Computed properties of Zr2NbIr2 (Immm)

Zr2NbIr2 was built from Zr2NbCo2 (Immm) by replacing Co by Ir.

PBEsol: plane-wave DFT, gave the structure
HSE06: hybrid DFT, relaxed for itself
PET-OMat-S: machine-learned potential, relaxed for itself
r2SCAN: meta-GGA DFT, relaxed for itself

Computing times, on virtual CPUs of a shared AMD EPYC server
Method | k-points | One run
PBEsol | 12×12×12 | 81 s on 1 CPU
r2SCAN | 12×12×12 | 65 s on 1 CPU
HSE06 | 10×10×10 | 35 s on 12 CPUs
PET-OMat-S | n/a | under 1 s on 1 CPU
PBEsol+DMFT (w2dynamics) | 10×10×10 | not given
One run is the wall time to compute the 5-atom cell from scratch, at fixed geometry with those k-points, plus any analysis of its bands, orbitals and charges, which differs between methods. DMFT's k-points and times are for primitive cells, which can have fewer atoms, and one run covers its bands and all the iterations of its loop.

HSE06 tends to make a metal's bands too wide and its moments too large, so a GGA is often nearer to measurement. The density of states is a broadened average over interpolated bands, and can be 20% or more from the value at the Fermi level itself. A review of the runs doubts the density of states from PBEsol and r2SCAN, as the average over energy may be far from the value at the Fermi level itself, and can even change the other way.

The crystal is orthorhombic, Immm (No. 71), with a = 4.106 Å, b = 5.574 Å, c = 8.191 Å. Its sites are Ir 4g (0, 0.267, 0); Zr 4i (0, 0, 0.298); Nb 2b (1/2, 0, 0).

Property | PBEsol | HSE06 | PET-OMat-S | r2SCAN
Formation energy (eV/atom) | −0.575 | −0.722 | −0.628 | −0.674
Volume per atom (Å³) | 18.75 | 18.99 | 19.32 | 19.18
Bulk modulus (GPa) | 194 | n/a | 176 | 189
Density of states at E_F (states/eV per atom) | 0.90 | 0.68 | n/a | 0.84
Shear modulus (GPa) | 49 | n/a | 51 | 49
Debye temperature from elasticity (K) | 260 | n/a | 264 | 260
Highest phonon at Γ (cm⁻¹) | 237 | 238 | 227 | 233

It has no band gap in PBEsol. It has none in HSE06 either. Dynamical mean-field theory (PBEsol+DMFT in w2dynamics; U = 3 eV and J = 0.48 eV on Nb d) describes the paramagnet at 600 K. Such results depend on U and J. The paramagnet is a Fermi liquid. It has a mass enhancement of 1.0 and no large unscreened d moment.

At 0 K, PBEsol finds no imaginary vibration at the zone centre.